Relaxed structures: Ga4PAs3

Films of Ga4PAs3 with (010) faces were cut to different thicknesses. Each has the bulk's composition, and bare surfaces. Indices refer to the conventional cell of the ordered crystal (Cm). On the cubic axes of the simpler crystal in which P and As aren't told apart, (010) is of the type {110}. The in-plane lattice was held at the bulk's, and all atoms relaxed.

Ga4PAs3 (Cm), relaxed in PBE (VASP):
{"group": "Cm", "cell": {"a": 13.331, "b": 4.023, "c": 6.96, "beta": 100.07}, "sites": [["As", "2a", 0.1866, 0.5, 0.5592], ["As", "2a", 0.1883, 0, 0.0656], ["As", "2a", 0.4373, 0, 0.8123], ["Ga", "2a", 0.2484, 0, 0.7498], ["Ga", "2a", 0.2555, 0.5, 0.2511], ["Ga", "2a", 0.4974, 0, 0.4915], ["Ga", "2a", 0.4987, 0.5, 0.0075], ["P", "2a", 0.4379, 0.5, 0.3129]]}

Ga4PAs3 (Cm), relaxed in PBEsol (GPAW):
{"group": "Cm", "cell": {"a": 13.217, "b": 3.99, "c": 6.9, "beta": 100.08}, "sites": [["As", "2a", 0.1866, 0.5, 0.5595], ["As", "2a", 0.1881, 0, 0.0654], ["As", "2a", 0.4373, 0, 0.8122], ["Ga", "2a", 0.2486, 0, 0.7499], ["Ga", "2a", 0.2549, 0.5, 0.2511], ["Ga", "2a", 0.4976, 0, 0.4923], ["Ga", "2a", 0.4988, 0.5, 0.0065], ["P", "2a", 0.4379, 0.5, 0.313]]}

The (010) surface of Ga4PAs3 (Cm), 4.0 Å film, relaxed in PBE (VASP):
16
Lattice="6.96 0 0 -2.3306 13.1253 0 0 0 15.0117" pbc="T T F"
As 1.331 0.946 6.182
As 5.957 4.259 6.214
As 1.333 10.748 6.219
P 3.65 7.505 6.433
Ga 0.988 3.174 7.186
Ga 0.999 13.004 7.161
Ga 5.593 6.462 7.267
Ga 3.304 9.685 7.257
Ga 4.428 13.025 7.745
Ga 4.47 3.122 7.755
Ga -0.177 9.737 7.826
Ga 2.164 6.441 7.851
P 4.816 0.942 8.579
As 2.498 4.185 8.793
As 0.165 7.509 8.83
As 4.792 10.822 8.798

The (010) surface of Ga4PAs3 (Cm), 4.0 Å film, relaxed in PBEsol (GPAW):
16
Lattice="6.9001 -0.0005 0 -2.3114 13.0134 0 0 0 15.0117" pbc="T T F"
As 1.325 0.943 6.195
As 5.913 4.22 6.22
As 1.325 10.666 6.222
P 3.624 7.444 6.407
Ga 0.972 3.141 7.211
Ga 0.98 12.888 7.187
Ga 5.545 6.399 7.275
Ga 3.268 9.604 7.267
Ga 4.424 3.098 7.745
Ga 4.39 12.905 7.737
Ga 2.135 6.381 7.825
Ga -0.183 9.648 7.801
P 4.779 0.937 8.604
As 2.481 4.159 8.789
As 0.169 7.45 8.817
As 4.757 10.726 8.791

The (010) surface of Ga4PAs3 (Cm), 6.0 Å film, relaxed in PBE (VASP):
24
Lattice="6.96 0 0 -2.3306 13.1253 0 0 0 17.0234" pbc="T T F"
As 1.153 0.795 6.249
As 5.718 4.075 6.236
As 1.171 10.663 6.231
P 3.466 7.382 6.356
Ga 0.958 3.17 6.845
Ga 5.565 6.45 6.87
Ga 3.331 9.674 6.864
Ga 1.034 13.033 6.893
Ga 0.166 0.179 8.512
P 4.81 0.93 8.512
Ga 4.83 3.359 8.512
As 2.47 4.217 8.512
Ga 2.552 6.731 8.512
As 0.157 7.508 8.512
Ga 0.246 10.023 8.512
As 4.814 10.789 8.512
Ga 1.034 13.033 10.13
Ga 0.958 3.17 10.178
Ga 5.565 6.45 10.153
Ga 3.331 9.674 10.16
P 3.466 7.382 10.667
As 1.153 0.795 10.775
As 5.718 4.075 10.788
As 1.171 10.663 10.792

The (010) surface of Ga4PAs3 (Cm), 6.0 Å film, relaxed in PBEsol (GPAW):
24
Lattice="6.9001 -0.0005 0 -2.3114 13.0134 0 0 0 17.0234" pbc="T T F"
As 1.136 0.785 6.267
As 5.669 4.037 6.256
As 1.148 10.567 6.251
P 3.43 7.314 6.359
Ga 0.951 3.14 6.874
Ga 5.523 6.39 6.897
Ga 3.294 9.598 6.89
Ga 1.014 12.916 6.916
Ga 0.178 0.181 8.512
P 4.775 0.927 8.512
Ga 4.8 3.344 8.512
As 2.459 4.187 8.512
Ga 2.538 6.678 8.512
As 0.164 7.448 8.512
Ga 0.249 9.941 8.512
As 4.777 10.701 8.512
Ga 0.951 3.14 10.15
Ga 5.523 6.39 10.126
Ga 3.294 9.598 10.134
Ga 1.014 12.916 10.108
P 3.43 7.314 10.664
As 1.136 0.785 10.756
As 5.669 4.037 10.768
As 1.148 10.567 10.772

The (010) surface of Ga4PAs3 (Cm), 8.0 Å film, relaxed in PBE (VASP):
32
Lattice="6.96 0 0 -2.3306 13.1253 0 0 0 19.035" pbc="T T F"
As 1.152 0.8 6.236
As 5.739 4.078 6.192
As 1.159 10.666 6.193
P 3.464 7.374 6.372
Ga 0.928 3.149 6.939
Ga 5.533 6.412 6.963
Ga 3.263 9.644 6.963
Ga 0.978 12.99 6.995
Ga 0.066 0.113 8.388
Ga 4.763 3.301 8.366
Ga 2.482 6.676 8.436
Ga 0.123 9.948 8.355
P 4.752 0.898 8.558
As 2.438 4.182 8.574
As 0.107 7.466 8.558
As 4.734 10.743 8.575
As 1.272 0.903 10.477
As 5.899 4.18 10.46
P 3.587 7.461 10.477
As 1.273 10.745 10.461
Ga 3.647 0.114 10.599
Ga -1.099 6.676 10.647
Ga 1.289 3.386 10.68
Ga 3.598 9.864 10.669
Ga 2.143 6.428 12.04
Ga 4.428 3.081 12.072
Ga -0.237 9.711 12.096
Ga 4.368 12.974 12.072
P 4.629 0.811 12.663
As 2.324 4.103 12.842
As -0.013 7.362 12.799
As 4.573 10.641 12.843

The (010) surface of Ga4PAs3 (Cm), 8.0 Å film, relaxed in PBEsol (GPAW):
32
Lattice="6.9001 -0.0005 0 -2.3114 13.0134 0 0 0 19.035" pbc="T T F"
As 5.689 4.038 6.221
As 1.142 10.573 6.217
As 1.137 0.792 6.263
P 3.429 7.308 6.376
Ga 0.912 3.114 6.989
Ga 5.484 6.347 7.002
Ga 3.224 9.565 7.001
Ga 0.955 12.872 7.033
Ga 0.079 0.114 8.399
Ga 4.728 3.283 8.379
Ga 2.461 6.619 8.439
Ga 0.127 9.866 8.364
P 4.717 0.893 8.576
As 2.422 4.15 8.591
As 0.111 7.406 8.571
As 4.699 10.655 8.589
As 5.854 4.149 10.446
As 1.266 10.656 10.444
As 1.266 0.899 10.464
P 3.561 7.4 10.459
Ga 3.616 0.113 10.596
Ga -1.077 6.62 10.636
Ga 1.283 3.36 10.671
Ga 3.572 9.79 10.656
Ga 4.38 3.058 12.034
Ga 2.111 6.365 12.002
Ga -0.244 9.62 12.046
Ga 4.328 12.854 12.033
P 4.584 0.801 12.659
As 2.297 4.067 12.818
As -0.018 7.299 12.772
As 4.533 10.545 12.814

The (010) surface of Ga4PAs3 (Cm), 10.1 Å film, relaxed in PBE (VASP):
40
Lattice="6.96 0 0 -2.3306 13.1253 0 0 0 21.0467" pbc="T T F"
As 5.695 4.048 6.217
As 1.126 10.645 6.219
As 1.125 0.774 6.252
P 3.423 7.344 6.392
Ga 0.901 3.13 6.905
Ga 5.502 6.392 6.941
Ga 3.243 9.622 6.927
Ga 0.959 12.976 6.991
Ga 0.064 0.106 8.429
Ga 4.746 3.295 8.42
Ga 0.123 9.948 8.413
P 4.749 0.892 8.54
As 2.424 4.18 8.507
Ga 2.465 6.67 8.487
As 0.096 7.462 8.509
As 4.733 10.739 8.503
Ga 3.625 0.098 10.523
As 1.231 0.863 10.523
Ga 1.229 3.347 10.523
As 5.833 4.14 10.523
Ga -1.143 6.644 10.523
P 3.543 7.436 10.523
Ga 3.576 9.841 10.523
As 1.247 10.723 10.523
P 4.749 0.892 12.506
As 2.424 4.18 12.54
As 0.096 7.462 12.538
As 4.733 10.739 12.543
Ga 0.064 0.106 12.618
Ga 4.746 3.295 12.627
Ga 2.465 6.67 12.56
Ga 0.123 9.948 12.633
Ga 0.901 3.13 14.142
Ga 5.502 6.392 14.106
Ga 3.243 9.622 14.119
Ga 0.959 12.976 14.056
P 3.423 7.344 14.655
As 1.125 0.774 14.795
As 5.695 4.048 14.83
As 1.126 10.645 14.827

The (010) surface of Ga4PAs3 (Cm), 10.1 Å film, relaxed in PBEsol (GPAW):
40
Lattice="6.9001 -0.0005 0 -2.3114 13.0134 0 0 0 21.0467" pbc="T T F"
As 1.11 0.763 6.289
As 5.642 4.009 6.257
As 1.105 10.549 6.258
P 3.388 7.276 6.41
Ga 0.883 3.095 6.959
Ga 5.456 6.329 6.991
Ga 3.202 9.543 6.978
Ga 0.937 12.857 7.034
Ga 4.709 3.277 8.442
Ga 0.125 9.865 8.436
Ga 0.076 0.106 8.451
As 2.406 4.147 8.527
Ga 2.445 6.613 8.501
As 0.101 7.402 8.53
As 4.697 10.652 8.525
P 4.714 0.888 8.559
Ga 3.592 0.094 10.523
As 1.225 0.858 10.523
Ga 1.223 3.322 10.523
As 5.787 4.108 10.523
Ga -1.122 6.588 10.523
P 3.515 7.374 10.523
Ga 3.547 9.767 10.523
As 1.235 10.632 10.523
P 4.714 0.888 12.488
As 2.406 4.147 12.52
Ga 2.445 6.613 12.546
As 0.101 7.402 12.517
As 4.697 10.652 12.522
Ga 0.076 0.106 12.596
Ga 4.709 3.277 12.604
Ga 0.125 9.865 12.611
Ga 0.937 12.857 14.013
Ga 0.883 3.095 14.088
Ga 5.456 6.329 14.056
Ga 3.202 9.543 14.069
P 3.388 7.276 14.637
As 1.11 0.763 14.758
As 5.642 4.009 14.79
As 1.105 10.549 14.789
